Crystal record: CuSbSe2O8 (Pm)

The starting structure is that of HgSeO4 (Pmn2_1), with Hg replaced by equal parts of Cu and Sb in one ordered arrangement.

How was it computed?
The geometry is from PBEsol (GPAW, 800 eV cutoff) under symmetry constraints. Single-point runs followed with the hybrid HSE06 (VASP) and LDA+U (Quantum ESPRESSO; U = 5 eV on Cu 3d with atomic projectors).

Computing times, on virtual CPUs of a shared server
Method | k-points | One run
PBEsol (GPAW) | 5×4×5 | 3.6 min on 4 CPUs
LDA+U (Quantum ESPRESSO) | 5×4×5 | not given
SCAN (VASP) | 5×4×5 | not given
HSE06 (VASP) | 3×2×3 | not given
One run is the wall time to compute the 12-atom cell from scratch, at fixed geometry with those k-points, plus any analysis of its bands, orbitals and charges, which differs between methods.

The HSE06 k-mesh misses a band edge, which was reached by a step of 0.28 eV along the PBEsol bands.

Where are the atoms?
The crystal is monoclinic (Pm). Its primitive cell in fractional coordinates:
a, b, c = 4.956, 6.771, 5.209 Å; α, β, γ = 90°, 81.52°, 90°
O 0.778 0.5 0.3297
O 0.2547 0 0.7636
O 0.3623 0.5 0.0665
O 0.6244 0 0.3144
O 0.8308 0.2877 0.8681
O 0.131 0.1911 0.326
O 0.131 0.8089 0.326
O 0.8308 0.7123 0.8681
Cu 0.8929 0 0.985
Se 0.7121 0.5 0.0083
Se 0.2986 0 0.4404
Sb 0.1533 0.5 0.4475

What does the calculation predict?
Property | Method and value
Band gap (eV) | PBEsol gives 0.28, HSE06 gives 1.23, LDA+U gives 0.57
Formation energy (eV/atom) | PBEsol gives −0.678
Volume per atom (Å³) | PBEsol gives 14.41

Local-orbital PBE in the program CP2K disagrees on the volume per atom, giving 16.03 Å³. The machine-learned potential MACE-MPA-0 disagrees on the volume per atom, giving 15.85 Å³. RPBE in the program VASP has no result, as its relaxation didn't settle in 14 steps.

What is known of its stability?
At 0 K, the machine-learned potential MACE-MPA-0 finds no imaginary vibration in a supercell of 48 atoms.